Relaxed structures: NiAgPb4

In NiAgPb4, every Pb atom was replaced by Al or Bi. Each began in the structure of NiAgPb4, and the atoms and the lattice relaxed within its symmetry.

NiAgPb4 (P4/mmm), relaxed in r2SCAN (our DFT code):
{"group": "P4/mmm", "cell": {"a": 4.717, "c": 6.973}, "sites": [["Ag", "1d", 0.5, 0.5, 0.5], ["Ni", "1a", 0, 0, 0], ["Pb", "4i", 0, 0.5, 0.2278]]}

NiAgPb4 (P4/mmm), relaxed in PBEsol (our DFT code):
{"group": "P4/mmm", "cell": {"a": 4.685, "c": 6.858}, "sites": [["Ag", "1d", 0.5, 0.5, 0.5], ["Ni", "1a", 0, 0, 0], ["Pb", "4i", 0, 0.5, 0.2304]]}

NiAgPb4 (P4/mmm), relaxed in LDA (VASP):
{"group": "P4/mmm", "cell": {"a": 4.643, "c": 6.767}, "sites": [["Ag", "1d", 0.5, 0.5, 0.5], ["Ni", "1a", 0, 0, 0], ["Pb", "4i", 0, 0.5, 0.2318]]}

NiAgPb4 (P4/mmm), relaxed in OFR2 (VASP):
{"group": "P4/mmm", "cell": {"a": 4.682, "c": 6.874}, "sites": [["Ag", "1d", 0.5, 0.5, 0.5], ["Ni", "1a", 0, 0, 0], ["Pb", "4i", 0, 0.5, 0.2298]]}

NiAgPb4 (P4/mmm), relaxed in r2SCAN+rVV10 (our DFT code):
{"group": "P4/mmm", "cell": {"a": 4.69, "c": 6.91}, "sites": [["Ag", "1d", 0.5, 0.5, 0.5], ["Ni", "1a", 0, 0, 0], ["Pb", "4i", 0, 0.5, 0.2291]]}

NiAgPb4 (P4/mmm), relaxed in HSE06 (our DFT code):
{"group": "P4/mmm", "cell": {"a": 4.701, "c": 7.03}, "sites": [["Ag", "1d", 0.5, 0.5, 0.5], ["Ni", "1a", 0, 0, 0], ["Pb", "4i", 0, 0.5, 0.2261]]}

NiAgAl4 (P4/mmm), relaxed in OFR2 (VASP):
{"group": "P4/mmm", "cell": {"a": 4.038, "c": 6.08}, "sites": [["Ag", "1d", 0.5, 0.5, 0.5], ["Al", "4i", 0, 0.5, 0.2213], ["Ni", "1a", 0, 0, 0]]}

NiAgAl4 (P4/mmm), relaxed in r2SCAN+rVV10 (our DFT code):
{"group": "P4/mmm", "cell": {"a": 4.044, "c": 6.097}, "sites": [["Ag", "1d", 0.5, 0.5, 0.5], ["Al", "4i", 0, 0.5, 0.2204], ["Ni", "1a", 0, 0, 0]]}

NiAgAl4 (P4/mmm), relaxed in HSE06 (our DFT code):
{"group": "P4/mmm", "cell": {"a": 4.002, "c": 6.312}, "sites": [["Ag", "1d", 0.5, 0.5, 0.5], ["Al", "4i", 0, 0.5, 0.2143], ["Ni", "1a", 0, 0, 0]]}

NiAgAl4 (P4/mmm), relaxed in LDA (CP2K):
{"group": "P4/mmm", "cell": {"a": 4.0, "c": 6.013}, "sites": [["Ag", "1d", 0.5, 0.5, 0.5], ["Al", "4i", 0, 0.5, 0.2212], ["Ni", "1a", 0, 0, 0]]}

NiAgBi4 (P4/mmm), relaxed in LDA (VASP):
{"group": "P4/mmm", "cell": {"a": 4.718, "c": 6.839}, "sites": [["Ag", "1d", 0.5, 0.5, 0.5], ["Bi", "4i", 0, 0.5, 0.2342], ["Ni", "1a", 0, 0, 0]]}

NiAgBi4 (P4/mmm), relaxed in OFR2 (VASP):
{"group": "P4/mmm", "cell": {"a": 4.747, "c": 6.904}, "sites": [["Ag", "1d", 0.5, 0.5, 0.5], ["Bi", "4i", 0, 0.5, 0.2327], ["Ni", "1a", 0, 0, 0]]}

NiAgBi4 (P4/mmm), relaxed in r2SCAN+rVV10 (our DFT code):
{"group": "P4/mmm", "cell": {"a": 4.764, "c": 6.942}, "sites": [["Ag", "1d", 0.5, 0.5, 0.5], ["Bi", "4i", 0, 0.5, 0.232], ["Ni", "1a", 0, 0, 0]]}

NiAgBi4 (P4/mmm), relaxed in HSE06 (our DFT code):
{"group": "P4/mmm", "cell": {"a": 4.78, "c": 6.96}, "sites": [["Ag", "1d", 0.5, 0.5, 0.5], ["Bi", "4i", 0, 0.5, 0.2309], ["Ni", "1a", 0, 0, 0]]}
